Relaxed structures from a DFT study of interstitial B in YOF (R-3m)

They can include metastable forms and reference structures, such as a clean host or a free molecule. Learned potentials proposed many of the starting structures, and made any amorphous part.

A periodic cell (BF22O22Y22, charge +3), relaxed in DD-RSH-CAM:
67
Lattice="7.5924 -6.5752 0 -7.5924 -2.1917 6.2998 -1.8981 -7.6711 -6.2998" pbc="T T T"
F -0.064 -8.542 -5.746
Y 1.969 -9.86 -4.599
Y 3.777 -13.133 -4.522
O -0.126 -10.947 -4.488
O 3.781 -10.941 -3.98
O 1.916 -7.76 -3.971
O -1.934 -7.745 -3.906
B -0.652 -11.293 -3.299
O -0.238 -12.438 -2.69
O -1.456 -10.412 -2.628
O 5.708 -9.902 -2.276
O 0.042 -6.597 -2.292
O -3.774 -6.545 -2.279
O -5.629 -9.958 -2.222
O 1.818 -9.962 -2.238
Y 1.932 -7.713 -1.768
Y -3.777 -11.067 -1.74
Y 3.83 -10.953 -1.716
Y -5.47 -7.826 -1.687
Y 5.681 -7.693 -1.736
Y -1.845 -7.52 -1.694
Y 0.025 -4.4 -1.737
Y 0.224 -10.893 -1.102
F 0.064 -14.881 -0.957
F -3.492 -8.909 -0.983
F 3.79 -8.819 -0.694
F -1.914 -5.509 -0.721
F 1.933 -5.541 -0.731
F -0.03 -2.22 -0.716
F 1.829 -12.253 -0.577
F -5.652 -12.119 -0.628
F -0.155 -8.806 -0.614
F -1.763 -12.078 -0.53
F 1.871 -7.761 0.64
F -0.067 -4.523 0.618
F -3.779 -10.948 0.672
F -5.534 -7.888 0.654
F -1.923 -7.646 0.743
F 5.62 -7.593 0.66
F 3.828 -4.494 0.73
F -3.807 -4.437 0.705
F -1.895 -14.351 0.766
F 0.072 -10.955 1.007
Y 1.931 -5.677 1.5
Y -0.161 -2.048 1.487
Y -1.874 -5.501 1.737
Y -1.886 -12.103 1.813
Y -7.561 -8.78 1.774
Y -3.752 -8.806 1.802
Y 3.788 -8.825 1.772
Y 0.001 -8.76 1.886
Y -5.61 -5.534 1.862
O -1.884 -9.888 2.343
O -7.529 -6.63 2.306
O -1.873 -3.245 2.285
O 1.94 -9.869 2.354
O -3.76 -6.611 2.36
O 0.07 -6.608 2.358
O 3.722 -6.635 2.402
O -3.793 -8.809 4.019
O -1.874 -5.481 3.994
O 0.015 -8.771 4.09
O -5.665 -5.495 4.063
Y -3.766 -6.613 4.589
Y -0.061 -6.591 4.603
Y -5.662 -3.321 4.57
F -1.879 -7.631 5.584

A periodic cell (BF22O22Y22, charge +2, net moment 1 μB), relaxed in DD-RSH-CAM:
67
Lattice="7.5924 -6.5752 0 -7.5924 -2.1917 6.2998 -1.8981 -7.6711 -6.2998" pbc="T T T"
F 0.004 -8.762 -5.645
Y 3.794 -13.153 -4.556
Y -1.87 -9.863 -4.596
Y 1.879 -9.87 -4.573
O 3.797 -10.963 -4.026
O 0.012 -10.946 -4.036
O -1.894 -7.646 -4.049
O -0.007 -13.147 -2.363
O -1.887 -9.841 -2.363
O 1.915 -9.81 -2.365
O 5.746 -9.746 -2.428
O 0.033 -6.59 -2.341
O -3.821 -6.54 -2.301
O 3.903 -6.598 -2.134
Y -3.764 -10.961 -1.877
Y -5.74 -7.642 -1.851
Y -0.015 -10.942 -1.815
Y 3.806 -10.932 -1.792
Y 1.89 -7.677 -1.77
Y -1.877 -7.643 -1.815
Y 0.048 -4.394 -1.803
Y 5.856 -7.712 -1.57
F -3.83 -8.786 -0.897
F 1.926 -5.415 -0.762
F -1.871 -5.336 -0.807
F -1.847 -12.056 -0.747
F -5.659 -12.02 -0.683
F 1.786 -11.893 -0.694
F 0.05 -8.815 -0.722
F -7.535 -8.742 -0.7
F 0.085 -2.271 -0.719
F 3.843 -8.913 -0.623
F -1.863 -7.592 0.456
F -3.687 -10.975 0.619
F 1.895 -7.618 0.607
F -5.621 -7.508 0.598
F -1.857 -14.212 0.687
F 5.745 -7.684 0.675
F 0.025 -4.429 0.673
F 3.787 -4.348 0.696
F -0.211 -10.857 0.899
F -3.82 -4.736 0.86
Y -4.016 -8.878 1.228
Y -1.92 -12.179 1.675
Y -7.624 -8.782 1.69
Y 3.806 -8.761 1.704
Y 0.015 -8.672 1.707
Y -1.826 -5.502 1.691
Y 1.901 -5.466 1.698
Y -5.858 -5.354 1.659
O -5.671 -9.827 2.19
O 1.885 -9.805 2.202
O 3.802 -6.579 2.235
O -1.88 -3.298 2.204
O -7.596 -6.601 2.255
O 0.022 -6.574 2.274
O -2.166 -9.317 2.418
O -3.41 -7.152 2.481
B -2.775 -8.244 3.191
O -5.567 -5.478 3.857
O -3.793 -2.194 3.935
O 0.078 -8.824 4.005
O -1.904 -5.423 3.961
Y -0.031 -6.597 4.52
Y -5.632 -3.277 4.505
Y -3.743 -6.47 4.715
F -1.832 -7.606 5.755

A periodic cell (BF22O22Y22, charge +1), relaxed in DD-RSH-CAM:
67
Lattice="7.5924 -6.5752 0 -7.5924 -2.1917 6.2998 -1.8981 -7.6711 -6.2998" pbc="T T T"
F -0.06 -8.733 -5.63
Y 3.782 -13.119 -4.617
Y 1.89 -9.852 -4.57
Y -1.878 -9.786 -4.592
O 3.821 -10.964 -4.051
O 1.878 -7.646 -4.062
O -0.015 -10.896 -4.024
O -1.924 -7.654 -4.028
O -0.037 -6.545 -2.364
O 0.005 -13.108 -2.334
O -1.91 -9.892 -2.322
O 1.909 -9.826 -2.328
O 5.673 -9.828 -2.3
O -3.821 -6.575 -2.345
Y 3.795 -10.954 -1.8
Y 0.055 -10.923 -1.752
Y -5.695 -7.601 -1.775
Y -1.908 -7.638 -1.779
Y 1.86 -7.589 -1.839
Y 5.676 -7.604 -1.787
Y -0.034 -4.359 -1.762
Y -3.537 -11.014 -1.435
F 1.896 -12.05 -0.762
F -7.457 -8.823 -0.847
F -0.04 -8.737 -0.759
F 3.743 -8.658 -0.814
F -3.869 -8.824 -0.737
F -1.907 -5.489 -0.718
F 1.794 -5.347 -0.688
F -0.018 -2.158 -0.7
F -5.664 -11.995 -0.576
F -1.784 -12.033 -0.603
F 1.816 -7.531 0.532
F -3.826 -4.288 0.52
F -1.835 -14.282 0.628
F -1.963 -7.665 0.636
F -5.706 -7.626 0.641
F 0.03 -10.906 0.679
F 5.641 -7.73 0.684
F 3.776 -4.363 0.675
F -3.735 -10.951 0.752
F -0.163 -4.262 0.812
Y 3.581 -8.53 1.377
Y -7.59 -8.715 1.692
Y -3.828 -8.725 1.742
Y -0.086 -8.72 1.683
Y -5.623 -5.354 1.749
Y 1.828 -5.387 1.706
Y -1.845 -12.038 1.777
Y -1.967 -5.484 1.766
O 1.824 -9.676 2.17
O -1.925 -9.831 2.288
O -3.8 -6.591 2.252
O -0.029 -6.554 2.256
O 3.721 -6.555 2.253
O -7.577 -6.539 2.283
O -2.186 -3.279 2.41
B -3.359 -3.558 3.13
O -3.701 -2.391 3.83
O -0.014 -8.766 3.969
O -3.84 -8.669 3.983
O -5.785 -5.452 3.98
O -1.747 -5.469 4.091
Y 0.056 -6.616 4.531
Y -3.799 -6.403 4.502
Y -5.721 -3.323 4.486
F -1.896 -7.695 5.621

A periodic cell (BF22O22Y22, net moment 1 μB), relaxed in DD-RSH-CAM:
67
Lattice="7.5924 -6.5752 0 -7.5924 -2.1917 6.2998 -1.8981 -7.6711 -6.2998" pbc="T T T"
F 0.078 -8.849 -5.678
Y 3.794 -13.197 -4.592
Y -1.936 -10.026 -4.564
Y 1.905 -9.876 -4.598
O -1.883 -7.747 -4.052
O 0.052 -10.969 -4.049
O 3.795 -10.977 -4.05
O 1.899 -7.684 -4.011
O -3.783 -6.594 -2.353
O -5.702 -9.88 -2.316
O 1.867 -9.891 -2.342
O -1.919 -9.839 -2.318
O 5.662 -9.845 -2.313
O -0.006 -6.585 -2.326
O 0.139 -13.279 -2.245
Y -3.751 -10.971 -1.856
Y -0.101 -11.077 -1.813
Y 3.737 -10.966 -1.819
Y -5.622 -7.716 -1.755
Y -1.886 -7.7 -1.803
Y 1.874 -7.702 -1.769
Y 5.69 -7.674 -1.754
Y 0 -4.386 -1.801
Y -1.742 -14.371 -1.52
F -1.957 -5.475 -0.804
F 1.938 -5.496 -0.761
F 1.893 -12.077 -0.712
F -3.762 -8.778 -0.713
F -0.011 -8.78 -0.715
F 3.714 -8.723 -0.707
F 0.004 -2.206 -0.728
F -1.91 -12.105 -0.565
F -7.553 -8.855 -0.635
F -0.016 -4.432 0.494
F 5.677 -7.63 0.595
F -3.892 -4.362 0.576
F 3.788 -4.399 0.647
F -1.878 -14.315 0.733
F -3.822 -10.944 0.664
F -0.016 -10.948 0.682
F -5.691 -7.7 0.67
F -1.882 -7.635 0.654
F 1.758 -7.598 0.743
Y -2.091 -5.403 1.442
Y -1.919 -12.046 1.736
Y -7.59 -8.827 1.74
Y -3.811 -8.783 1.705
Y -0.033 -8.783 1.735
Y 3.711 -8.712 1.697
Y -5.751 -5.487 1.683
Y 1.886 -5.438 1.771
O -3.834 -6.562 2.233
O -2.075 -3.205 2.158
O -1.9 -9.853 2.272
O 1.86 -9.872 2.263
O -7.614 -6.589 2.256
O 3.799 -6.572 2.252
O -0.112 -6.469 2.399
B -0.48 -5.21 3.106
O -1.754 -5.527 3.819
O -3.79 -8.771 3.955
O 0.027 -8.791 3.994
O -5.697 -5.504 3.953
Y -3.809 -6.615 4.49
Y -5.669 -3.339 4.529
F -3.678 -4.477 5.464
F -1.886 -7.62 5.563

A periodic cell (BF22O22Y22, charge -1, net moment 2 μB), relaxed in DD-RSH-CAM:
67
Lattice="7.5924 -6.5752 0 -7.5924 -2.1917 6.2998 -1.8981 -7.6711 -6.2998" pbc="T T T"
F -0.097 -8.718 -5.559
Y 3.794 -13.127 -4.629
Y 1.896 -9.857 -4.619
Y -1.911 -9.845 -4.576
O -0.001 -10.957 -4.02
O 3.797 -10.942 -4.049
O 1.887 -7.672 -4.035
O -1.928 -7.625 -4.022
O 0.038 -13.153 -2.304
O 1.91 -9.858 -2.335
O 5.692 -9.866 -2.344
O -5.66 -9.806 -2.309
O -1.881 -9.791 -2.326
O 0.004 -6.567 -2.337
O -3.799 -6.543 -2.337
Y 0.01 -10.938 -1.777
Y 3.798 -10.942 -1.79
Y 1.887 -7.696 -1.775
Y 5.702 -7.679 -1.779
Y -5.665 -7.637 -1.778
Y -1.894 -7.625 -1.786
Y -0.025 -4.373 -1.786
Y -3.768 -10.816 -1.718
O -3.779 -13.143 -0.928
F -1.894 -5.468 -0.764
F 1.916 -12.035 -0.721
F -7.552 -8.808 -0.723
F 0.011 -8.753 -0.729
F 3.819 -8.784 -0.741
F -3.773 -8.683 -0.702
F 1.85 -5.518 -0.702
F 0 -2.201 -0.733
F -5.912 -11.924 -0.608
F -1.686 -11.852 -0.614
F -5.734 -7.677 0.637
F 1.949 -7.718 0.633
F -1.825 -14.261 0.655
F -3.805 -10.872 0.68
F 0.117 -10.893 0.725
F -1.87 -7.653 0.661
F 5.707 -7.743 0.697
F -3.773 -4.384 0.652
F -0.005 -4.378 0.656
F 3.732 -4.404 0.668
Y -1.9 -12.044 1.677
Y -7.594 -8.764 1.719
Y -3.797 -8.753 1.729
Y 0.035 -8.769 1.721
Y 3.836 -8.766 1.728
Y -5.682 -5.474 1.72
Y -1.888 -5.48 1.687
Y 1.898 -5.482 1.729
O -3.867 -6.617 2.226
O 0.097 -6.623 2.23
O -1.888 -9.854 2.268
O 1.956 -9.862 2.305
O -7.599 -6.563 2.261
O 3.812 -6.559 2.259
O -1.882 -3.23 2.258
O -3.832 -8.798 3.979
O 0.033 -8.796 3.975
O -5.725 -5.508 3.985
B -1.892 -5.482 4.053
Y -5.665 -3.3 4.527
Y -3.908 -6.653 4.576
Y 0.124 -6.658 4.567
F -1.907 -7.918 5.662

A periodic cell (BF22O22Y22, charge -2, net moment 1 μB), relaxed in DD-RSH-CAM:
67
Lattice="7.5924 -6.5752 0 -7.5924 -2.1917 6.2998 -1.8981 -7.6711 -6.2998" pbc="T T T"
F 0.064 -8.694 -5.586
F 1.808 -11.984 -5.5
Y 3.787 -13.115 -4.546
Y -1.893 -9.831 -4.542
Y 1.882 -9.833 -4.536
O -0.03 -10.898 -3.966
O 3.774 -10.937 -3.985
O -1.902 -7.639 -3.975
O 1.873 -7.641 -3.977
O 0.044 -13.07 -2.293
O 5.63 -9.92 -2.252
O -5.617 -9.837 -2.255
O -1.893 -9.822 -2.25
O 1.894 -9.837 -2.281
O -3.8 -6.555 -2.267
O -0.003 -6.531 -2.28
Y 5.545 -7.707 -1.767
Y 3.779 -10.966 -1.712
Y -3.762 -10.936 -1.714
Y 0.005 -10.918 -1.721
Y -5.708 -7.66 -1.727
Y -1.893 -7.626 -1.715
Y 1.859 -7.629 -1.722
Y 0.016 -4.299 -1.728
F -5.68 -12.1 -0.672
F 1.9 -12.019 -0.666
F -3.775 -8.718 -0.654
F 0.009 -8.727 -0.708
F -1.865 -5.504 -0.691
F -1.871 -11.981 -0.634
F 3.728 -8.752 -0.647
F 1.9 -5.474 -0.647
F -7.441 -8.537 -0.511
F 0.174 -2.394 -0.447
F -3.902 -10.973 0.643
F -3.688 -4.409 0.634
F -1.931 -14.213 0.728
F 0.026 -10.915 0.702
F -1.858 -7.654 0.696
F 5.713 -7.692 0.674
F 1.886 -7.642 0.714
F -0.004 -4.45 0.749
F -5.609 -7.587 0.761
Y -3.821 -8.724 1.745
Y -1.902 -12.022 1.783
Y 0.012 -8.773 1.764
Y -7.597 -8.724 1.754
Y 3.842 -8.746 1.759
Y -5.663 -5.455 1.773
Y -1.852 -5.478 1.77
Y 1.887 -5.462 1.764
O -2.098 -9.906 2.2
O 2.116 -9.909 2.217
O 3.818 -6.56 2.314
O -7.598 -6.538 2.311
O -3.735 -6.549 2.314
O 0.026 -6.495 2.289
O -1.86 -3.264 2.321
O -0.005 -10.137 3.639
O -3.876 -8.75 4.009
O -5.616 -5.573 3.995
O -1.878 -5.422 4.034
B 0.004 -8.805 4.101
Y -5.565 -3.383 4.547
Y -3.741 -6.588 4.565
Y 0.038 -6.534 4.569
F -2.107 -7.585 5.802

A periodic cell (BF22O22Y22, charge -3), relaxed in DD-RSH-CAM:
67
Lattice="7.5924 -6.5752 0 -7.5924 -2.1917 6.2998 -1.8981 -7.6711 -6.2998" pbc="T T T"
F -0.036 -8.763 -5.594
Y 1.868 -9.867 -4.591
Y 3.739 -13.172 -4.519
Y -1.932 -9.878 -4.532
O -0.001 -10.953 -4.026
O 3.741 -10.914 -3.986
O -1.92 -7.69 -3.986
O 1.875 -7.676 -3.986
O -4.463 -9.18 -2.756
O -0.042 -13.095 -2.287
O -1.806 -9.886 -2.266
O 1.873 -9.86 -2.296
O 5.686 -9.879 -2.296
O -0.024 -6.597 -2.282
O -3.77 -6.468 -2.29
B -5.661 -9.863 -2.231
Y -3.746 -11.044 -1.769
Y -1.98 -7.714 -1.751
Y 0.006 -10.961 -1.737
Y 3.781 -10.934 -1.733
Y 1.876 -7.682 -1.73
Y 5.69 -7.681 -1.734
Y -5.702 -7.623 -1.735
Y -0.012 -4.411 -1.737
F -1.928 -12.147 -0.651
F 0.025 -8.782 -0.676
F 3.778 -8.782 -0.747
F -1.905 -5.486 -0.682
F 1.929 -5.538 -0.723
F -0.06 -2.257 -0.664
F -5.721 -12.266 -0.573
F 1.88 -12.001 -0.645
F -7.811 -8.635 -0.517
F -3.628 -8.563 -0.454
F -0.116 -11.008 0.646
F 0.088 -4.489 0.591
F -3.79 -10.963 0.696
F -5.744 -7.656 0.73
F -1.767 -7.652 0.741
F 1.882 -7.692 0.669
F 5.691 -7.681 0.668
F -3.793 -4.417 0.68
F 3.799 -4.402 0.68
F -2.019 -14.23 0.809
Y -1.934 -12.075 1.744
Y -7.63 -8.782 1.742
Y -3.821 -8.793 1.749
Y -1.888 -5.545 1.74
Y 1.883 -5.482 1.746
Y 0.011 -8.786 1.759
Y 3.812 -8.772 1.782
Y -5.701 -5.502 1.757
O 1.759 -9.973 2.181
O 3.733 -6.407 2.197
O -1.713 -3.476 2.17
O -1.924 -9.886 2.306
O -7.634 -6.592 2.301
O -3.805 -6.626 2.286
O 0.029 -6.598 2.321
O -3.802 -8.795 4.015
O -0.054 -8.792 4.008
O -5.719 -5.569 3.997
O -1.893 -5.591 3.998
Y -5.646 -3.297 4.529
Y -3.799 -6.582 4.559
Y 0.021 -6.616 4.551
F -1.904 -7.712 5.629

A periodic cell (BF22O22Y22, charge +2, net moment 1 μB), relaxed in HSE06:
67
Lattice="7.5924 -6.5752 0 -7.5924 -2.1917 6.2998 -1.8981 -7.6711 -6.2998" pbc="T T T"
F -0.046 -8.785 -5.587
Y 3.803 -13.133 -4.617
Y 1.917 -9.891 -4.553
Y -1.836 -9.82 -4.585
O 1.882 -7.683 -4.064
O 0.012 -10.958 -4.031
O 3.811 -10.985 -4.049
O -1.917 -7.677 -4.041
O 0.003 -13.179 -2.353
O -1.978 -9.96 -2.406
O -3.835 -6.613 -2.361
O -0.03 -6.596 -2.368
O 1.894 -9.869 -2.309
O 5.701 -9.871 -2.336
O -5.642 -9.957 -2.135
Y 1.851 -7.647 -1.856
Y 0.026 -10.974 -1.783
Y 3.795 -11.009 -1.804
Y -5.7 -7.676 -1.776
Y -1.938 -7.693 -1.802
Y -0.031 -4.42 -1.791
Y -3.689 -11.062 -1.539
F 3.808 -8.718 -0.921
F 1.835 -12.115 -0.761
F -0.142 -8.818 -0.774
F -7.599 -8.817 -0.723
F -3.745 -8.786 -0.69
F -1.873 -5.53 -0.737
F -0.004 -2.219 -0.705
F -1.745 -12.008 -0.611
F 1.794 -5.489 -0.649
F -5.713 -12.135 -0.545
F -3.821 -4.416 0.473
F -1.902 -14.256 0.645
F 1.786 -7.808 0.575
F -5.68 -7.674 0.646
F 5.755 -7.744 0.618
F -3.777 -10.994 0.71
F -1.924 -7.641 0.693
F 3.806 -4.466 0.664
F -0.208 -4.26 0.847
F 0.281 -10.788 0.85
Y 3.781 -8.522 1.218
Y -0.139 -8.691 1.631
Y -1.879 -12.083 1.739
Y -7.606 -8.751 1.692
Y -3.832 -8.763 1.712
Y -5.637 -5.529 1.719
Y -1.953 -5.507 1.73
Y 1.86 -5.442 1.712
O -1.925 -9.853 2.224
O -7.578 -6.582 2.246
O -0.018 -6.576 2.234
O 3.762 -6.621 2.211
O -3.785 -6.581 2.283
O -2.488 -3.316 2.428
O -5.015 -3.344 2.474
B -3.741 -3.34 3.18
O 0.095 -8.867 3.843
O -3.826 -8.729 3.969
O -5.751 -5.522 3.989
O -1.786 -5.504 4.03
Y -1.877 -9.85 4.428
Y 0.054 -6.646 4.505
Y -3.789 -6.529 4.539
Y -5.752 -3.399 4.715
F -1.836 -7.755 5.543

A periodic cell (BF22O22Y22, charge +2, net moment 1 μB), relaxed in DD-RSH-CAM:
67
Lattice="7.5924 -6.5752 0 -7.5924 -2.1917 6.2998 -1.8981 -7.6711 -6.2998" pbc="T T T"
F -0.047 -8.781 -5.595
Y 3.805 -13.137 -4.62
Y 1.928 -9.886 -4.554
Y -1.825 -9.808 -4.588
O 1.88 -7.681 -4.069
O 0.022 -10.96 -4.042
O 3.813 -10.989 -4.045
O -1.913 -7.67 -4.046
O -0.002 -13.18 -2.356
O -1.976 -9.965 -2.416
O -3.836 -6.608 -2.362
O -0.031 -6.596 -2.374
O 1.898 -9.868 -2.313
O 5.697 -9.868 -2.34
O -5.644 -9.971 -2.127
Y 1.85 -7.645 -1.863
Y 0.031 -10.975 -1.795
Y 3.793 -11.007 -1.802
Y -5.7 -7.671 -1.779
Y -1.937 -7.694 -1.809
Y -0.039 -4.424 -1.796
Y -3.683 -11.058 -1.535
F 3.811 -8.71 -0.918
F 1.833 -12.111 -0.762
F -0.15 -8.828 -0.78
F -7.596 -8.818 -0.727
F -3.748 -8.79 -0.695
F -1.873 -5.532 -0.744
F 0.002 -2.216 -0.703
F -1.738 -11.976 -0.598
F 1.77 -5.489 -0.631
F -5.719 -12.144 -0.532
F -3.819 -4.418 0.469
F -1.902 -14.255 0.637
F 1.793 -7.827 0.569
F 5.75 -7.756 0.62
F -5.676 -7.666 0.647
F -3.774 -10.996 0.707
F -1.928 -7.64 0.696
F 3.812 -4.477 0.662
F 0.294 -10.78 0.873
F -0.22 -4.246 0.873
Y 3.779 -8.529 1.22
Y -0.144 -8.688 1.619
Y -1.882 -12.09 1.741
Y -3.842 -8.759 1.711
Y -7.606 -8.747 1.689
Y -5.641 -5.529 1.728
Y -1.949 -5.507 1.736
Y 1.863 -5.447 1.715
O -1.934 -9.852 2.218
O -7.584 -6.584 2.245
O -0.013 -6.577 2.236
O 3.759 -6.629 2.21
O -3.784 -6.575 2.286
O -2.505 -3.32 2.44
O -4.999 -3.35 2.485
B -3.742 -3.343 3.193
O 0.097 -8.865 3.838
O -3.83 -8.722 3.969
O -5.757 -5.529 3.995
O -1.777 -5.503 4.037
Y -1.877 -9.85 4.42
Y 0.056 -6.648 4.505
Y -3.788 -6.521 4.541
Y -5.752 -3.407 4.713
F -1.826 -7.766 5.539

A periodic cell (BF22O22Y22, charge +2, atomic moments summing to 0.7 μB), relaxed in r2SCAN:
67
Lattice="7.5924 -6.5752 0 -7.5924 -2.1917 6.2998 -1.8981 -7.6711 -6.2998" pbc="T T T"
F -0.043 -8.633 -5.675
Y 3.75 -13.141 -4.506
Y 1.902 -9.857 -4.547
O -0.095 -10.93 -4.161
O 3.756 -10.948 -3.965
O -1.948 -7.787 -3.885
O 1.879 -7.723 -3.947
B -1.022 -11.48 -3.182
O -0.378 -12.588 -2.474
O -1.638 -10.388 -2.412
O -3.793 -6.557 -2.252
O 0 -6.579 -2.275
O -5.681 -9.913 -2.199
O 1.876 -9.901 -2.197
O 5.688 -9.887 -2.241
Y -3.811 -11.05 -1.693
Y 3.828 -10.953 -1.681
Y -5.545 -7.783 -1.653
Y 1.915 -7.664 -1.725
Y 5.664 -7.668 -1.696
Y -1.873 -7.566 -1.674
Y -0.002 -4.39 -1.739
Y 0.221 -10.847 -1.213
F -3.597 -8.867 -0.862
F 0.017 -15.007 -0.833
F -1.933 -5.516 -0.674
F 1.903 -5.511 -0.704
F -0.047 -2.182 -0.69
F 1.844 -12.218 -0.587
F -5.696 -12.104 -0.609
F 3.786 -8.775 -0.649
F -0.099 -8.735 -0.604
F -1.929 -12.122 -0.466
F -0.059 -4.442 0.56
F -3.84 -10.917 0.716
F -5.594 -7.824 0.696
F -1.942 -7.672 0.743
F 1.863 -7.714 0.676
F 5.599 -7.593 0.708
F -3.846 -4.409 0.7
F 3.769 -4.444 0.749
F -1.927 -14.382 0.792
F 0.028 -10.946 0.921
Y 1.847 -5.582 1.572
Y -0.157 -2.148 1.554
Y -1.927 -12.088 1.811
Y -7.604 -8.792 1.776
Y -3.783 -8.786 1.8
Y 3.736 -8.777 1.784
Y -5.647 -5.514 1.843
Y -1.869 -5.459 1.768
Y -0.033 -8.761 1.867
O -7.573 -6.611 2.291
O 0.008 -6.622 2.34
O -1.969 -3.231 2.294
O -1.91 -9.887 2.357
O 1.894 -9.86 2.356
O -3.784 -6.581 2.353
O 3.669 -6.569 2.434
O -3.808 -8.779 4.037
O -1.921 -5.48 4.027
O -0.014 -8.751 4.104
O -5.702 -5.476 4.07
Y -3.8 -6.586 4.607
Y -0.075 -6.548 4.624
Y -5.699 -3.29 4.603
F -1.927 -7.629 5.638

A periodic cell (BF22O22Y22, atomic moments summing to 0.8 μB), relaxed in r2SCAN:
67
Lattice="7.5924 -6.5752 0 -7.5924 -2.1917 6.2998 -1.8981 -7.6711 -6.2998" pbc="T T T"
F -0.037 -8.756 -5.555
Y 3.799 -13.146 -4.558
Y 1.896 -9.864 -4.504
Y -1.891 -9.828 -4.501
O 3.826 -10.977 -3.994
O -0.001 -10.935 -3.96
O -1.906 -7.667 -3.965
O 1.899 -7.662 -3.984
O 0.041 -13.143 -2.255
O -3.791 -6.587 -2.266
O -0.004 -6.562 -2.283
O -1.863 -9.873 -2.23
O 1.918 -9.849 -2.247
O 5.696 -9.848 -2.24
Y 0.055 -10.953 -1.673
Y 3.814 -10.968 -1.73
Y -5.662 -7.66 -1.725
Y -1.884 -7.658 -1.697
Y 1.895 -7.611 -1.734
Y 5.697 -7.625 -1.703
Y -0.007 -4.371 -1.689
Y -3.6 -11.033 -1.433
F 1.919 -12.066 -0.664
F -7.457 -8.84 -0.722
F -0.003 -8.74 -0.663
F 3.776 -8.704 -0.742
F -1.792 -12.084 -0.569
F -3.813 -8.798 -0.645
F -1.879 -5.493 -0.649
F 1.832 -5.4 -0.623
F 0.006 -2.174 -0.641
F -5.678 -11.998 -0.508
F 1.844 -7.581 0.631
F -3.779 -4.331 0.58
F -1.824 -14.288 0.704
F 0.012 -10.936 0.714
F -5.684 -7.651 0.712
F -1.935 -7.657 0.705
F 5.686 -7.717 0.724
F 3.792 -4.368 0.715
F -3.741 -10.965 0.814
F -0.112 -4.3 0.814
Y 3.641 -8.635 1.511
Y -0.07 -8.718 1.748
Y -1.839 -12.051 1.814
Y -7.573 -8.739 1.759
Y -3.807 -8.743 1.795
Y -1.944 -5.466 1.843
Y -5.6 -5.365 1.808
Y 1.874 -5.43 1.763
O 1.771 -9.735 2.243
O -1.909 -9.847 2.345
O -3.781 -6.601 2.31
O 0.004 -6.551 2.312
O -7.557 -6.55 2.337
O 3.775 -6.55 2.301
O -2.038 -3.228 2.469
B -3.318 -3.559 3.193
O -3.678 -2.29 3.912
O 0.003 -8.772 4.054
O -3.81 -8.69 4.058
O -1.726 -5.551 4.145
O -5.744 -5.477 4.059
Y -5.682 -3.333 4.543
Y 0.086 -6.627 4.611
Y -3.759 -6.419 4.574
F -1.883 -7.7 5.696

A periodic cell (BF22O22Y22, charge -2, atomic moments summing to 0.7 μB), relaxed in r2SCAN:
67
Lattice="7.5924 -6.5752 0 -7.5924 -2.1917 6.2998 -1.8981 -7.6711 -6.2998" pbc="T T T"
F -0.016 -8.78 -5.594
Y 1.865 -9.852 -4.571
Y 3.744 -13.149 -4.533
Y -1.928 -9.875 -4.531
O -0.006 -10.949 -3.999
O 3.746 -10.9 -3.994
O -1.929 -7.683 -3.987
O 1.867 -7.658 -3.979
O -4.482 -9.178 -2.672
O -0.041 -13.101 -2.261
O 5.679 -9.86 -2.265
O 1.876 -9.84 -2.268
O -0.045 -6.588 -2.254
O -3.776 -6.45 -2.294
O -1.834 -9.884 -2.241
B -5.654 -9.84 -2.221
Y -3.71 -11.091 -1.76
Y 0.003 -10.943 -1.71
Y 3.783 -10.912 -1.713
Y -1.985 -7.703 -1.727
Y 1.864 -7.664 -1.705
Y 5.676 -7.668 -1.707
Y -5.694 -7.535 -1.722
Y -0.027 -4.399 -1.708
F 0 -8.764 -0.655
F 3.775 -8.762 -0.686
F -1.922 -5.48 -0.654
F 1.902 -5.516 -0.688
F -5.686 -12.195 -0.575
F -1.904 -12.121 -0.636
F 1.888 -11.987 -0.631
F -0.051 -2.215 -0.637
F -7.808 -8.735 -0.524
F -3.728 -8.506 -0.451
F 0.058 -4.447 0.63
F -0.069 -10.981 0.685
F -3.799 -10.918 0.664
F -1.806 -7.664 0.742
F 1.89 -7.691 0.69
F 5.67 -7.679 0.704
F -5.793 -7.641 0.717
F -3.811 -4.388 0.699
F 3.781 -4.39 0.687
F -1.998 -14.218 0.777
Y 3.809 -8.773 1.745
Y -1.897 -5.541 1.735
Y 1.876 -5.47 1.748
Y -1.934 -12.053 1.756
Y -7.638 -8.767 1.758
Y -3.825 -8.773 1.763
Y 0 -8.776 1.761
Y -5.716 -5.48 1.775
O 1.81 -9.916 2.246
O 3.73 -6.429 2.223
O -1.765 -3.448 2.19
O -1.933 -9.87 2.319
O -7.639 -6.576 2.322
O -3.826 -6.599 2.3
O 0.023 -6.591 2.323
O -3.814 -8.777 4.045
O -0.053 -8.792 4.02
O -1.887 -5.588 4.008
O -5.732 -5.528 4.034
Y -3.814 -6.572 4.588
Y 0.019 -6.622 4.579
Y -5.714 -3.3 4.576
F -1.908 -7.698 5.653
